Relaxed structures: In2Ge2O7

In In2Ge2O7, every In atom was replaced by Ga, Y or Lu. Each began in the structure of In2Ge2O7, and the atoms and the lattice relaxed within its symmetry.

Y2Ge2O7 (Fd-3m), relaxed in PBE (VASP):
{"group": "Fd-3m", "origin": 2, "cell": {"a": 10.019}, "sites": [["Ge", "16d", 0, 0, 0.5], ["O", "8a", 0.125, 0.125, 0.125], ["O", "48f", 0.078, 0.375, 0.875], ["Y", "16c", 0, 0, 0]]}

Lu2Ge2O7 (Fd-3m), relaxed in PBE (VASP) (doubtful):
{"group": "Fd-3m", "origin": 2, "cell": {"a": 9.886}, "sites": [["Ge", "16d", 0, 0, 0.5], ["Lu", "16c", 0, 0, 0], ["O", "8a", 0.125, 0.125, 0.125], ["O", "48f", 0.0805, 0.375, 0.875]]}

Ga2Ge2O7 (Fd-3m), held on the lattice of In2Ge2O7, relaxed in PBE (VASP):
{"group": "Fd-3m", "origin": 2, "cell": {"a": 9.879}, "sites": [["Ga", "16d", 0, 0, 0.5], ["Ge", "16c", 0, 0, 0], ["O", "8b", 0.125, 0.125, 0.625], ["O", "48f", 0.0838, 0.375, 0.375]]}
